Relaxed structures: TaCu2

Biaxial strain was applied to TaCu2 in the (110) plane. Positive strain is tensile. The atoms and the rest of the lattice relaxed, so that the only stress is the imposed one.

TaCu2 (Fd-3m), -0.8% biaxial strain in the (110) plane, relaxed in r2SCAN (VASP):
{"group": "Imma", "cell": {"a": 4.819, "b": 4.904, "c": 6.815}, "sites": [["Cu", "4a", 0, 0, 0], ["Cu", "4d", 0.25, 0.25, 0.75], ["Ta", "4e", 0, 0.25, 0.3747]]}

TaCu2 (Fd-3m), -0.8% biaxial strain in the (110) plane, relaxed in PBEsol (VASP):
{"group": "Imma", "cell": {"a": 4.792, "b": 4.876, "c": 6.777}, "sites": [["Cu", "4a", 0, 0, 0], ["Cu", "4d", 0.25, 0.25, 0.75], ["Ta", "4e", 0, 0.25, 0.3745]]}

TaCu2 (Fd-3m), +0.8% biaxial strain in the (110) plane, relaxed in r2SCAN (VASP):
{"group": "Imma", "cell": {"a": 4.815, "b": 4.896, "c": 6.925}, "sites": [["Cu", "4a", 0, 0, 0], ["Cu", "4d", 0.25, 0.25, 0.75], ["Ta", "4e", 0, 0.25, 0.3749]]}

TaCu2 (Fd-3m), +0.8% biaxial strain in the (110) plane, relaxed in PBEsol (VASP):
{"group": "Imma", "cell": {"a": 4.79, "b": 4.869, "c": 6.886}, "sites": [["Cu", "4a", 0, 0, 0], ["Cu", "4d", 0.25, 0.25, 0.75], ["Ta", "4e", 0, 0.25, 0.3747]]}

TaCu2 (Fd-3m), +1.6% biaxial strain in the (110) plane, relaxed in r2SCAN (VASP):
{"group": "Imma", "cell": {"a": 4.774, "b": 4.935, "c": 6.98}, "sites": [["Cu", "4a", 0, 0, 0], ["Cu", "4d", 0.25, 0.25, 0.75], ["Ta", "4e", 0, 0.25, 0.3753]]}

TaCu2 (Fd-3m), +1.6% biaxial strain in the (110) plane, relaxed in PBEsol (VASP):
{"group": "Imma", "cell": {"a": 4.752, "b": 4.908, "c": 6.941}, "sites": [["Cu", "4a", 0, 0, 0], ["Cu", "4d", 0.25, 0.25, 0.75], ["Ta", "4e", 0, 0.25, 0.3745]]}

TaCu2 (Fd-3m), +1.6% biaxial strain in the (110) plane, other dimensions held, relaxed in r2SCAN (VASP):
{"group": "Imma", "cell": {"a": 4.858, "b": 4.935, "c": 6.98}, "sites": [["Cu", "4a", 0, 0, 0], ["Cu", "4d", 0.25, 0.25, 0.75], ["Ta", "4e", 0, 0.25, 0.3751]]}

TaCu2 (Fd-3m), +1.6% biaxial strain in the (110) plane, other dimensions held, relaxed in PBEsol (VASP):
{"group": "Imma", "cell": {"a": 4.831, "b": 4.908, "c": 6.941}, "sites": [["Cu", "4a", 0, 0, 0], ["Cu", "4d", 0.25, 0.25, 0.75], ["Ta", "4e", 0, 0.25, 0.3747]]}
